Crystal record: AgCuBr6 (P312)

This crystal was built from AgCuF6 (P312) by replacing F by Br.

Method
r2SCAN: meta-GGA DFT (VASP), gave the structure
PBEsol: plane-wave DFT (VASP), relaxed for itself
PET-MAD-S 1.6: machine-learned potential, relaxed for itself
LAK: meta-GGA DFT (VASP), at the r2SCAN geometry

Computing times, on virtual CPUs of a shared Intel Xeon server
Method | k-points | One run
r2SCAN (VASP) | 8×8×7 | not given
r2SCAN (GPAW) | 8×8×7 | 4.4 min on 8 CPUs
PBEsol (VASP) | 8×8×7 | not given
LAK (VASP) | 8×8×7 | not given
HSE06 (VASP) | 4×4×4 | not given
HSE12s (VASP) | 4×4×4 | not given
PET-MAD-S 1.6 | n/a | under 1 s on 1 CPU
PBEsol+DMFT (w2dynamics) | 6×6×6 | not given
One run is the wall time to compute the 8-atom cell from scratch, at fixed geometry with those k-points, plus any analysis of its bands, orbitals and charges, which differs between methods. DMFT's k-points and times are for primitive cells, which can have fewer atoms, and one run covers its bands and all the iterations of its loop.

A machine-learned potential finds that this structure, once disturbed, distorts and gains at least 119 meV per atom. The formation energy's elemental references include the Br2 molecule. The density of states is a broadened average over interpolated bands, and can be 20% or more from the value at the Fermi level itself.

Properties
Property | Method and value
Formation energy (eV/atom) | r2SCAN gives −0.240, PBEsol gives −0.218, PET-MAD-S 1.6 gives −0.244
Volume per atom (Å³) | r2SCAN gives 25.56, PBEsol gives 24.12, PET-MAD-S 1.6 gives 26.12
Density of states at E_F (states/eV per atom) | r2SCAN gives 1.33, PBEsol gives 1.17, LAK gives 1.21

It has no band gap in r2SCAN, and the states at the Fermi level are mainly Br p. Local-orbital LDA in the program SIESTA disagrees on the formation energy, giving −0.480 eV/atom. VdW-DF2 in the program VASP disagrees on the volume per atom, giving 28.70 Å³. Dynamical mean-field theory (PBEsol+DMFT in w2dynamics; U = 9.4 eV and J = 0.98 eV on Cu d; a static U of 3 eV on Br p) describes the paramagnet at 600 K. Such results depend on U and J, and some true Mott insulators stay metals. The paramagnet is a Fermi liquid. It has a mass enhancement of 1.0 and no large unscreened d moment.

Stability
At 0 K, PET-MAD-S 1.6 finds it unstable against strain.

Structure
The crystal is trigonal (P312). Its primitive cell in extended XYZ format, in Å:
8
Lattice="6.2461 0 0 -3.1231 5.4093 0 0 0 6.0514" pbc="T T T"
Br -1.081 1.884 1.569
Br 2.032 3.531 1.569
Br -0.951 5.403 1.569
Br 0.951 5.403 4.482
Br 1.081 1.884 4.482
Br -2.032 3.531 4.482
Cu 0 3.606 3.026
Ag 0 0 0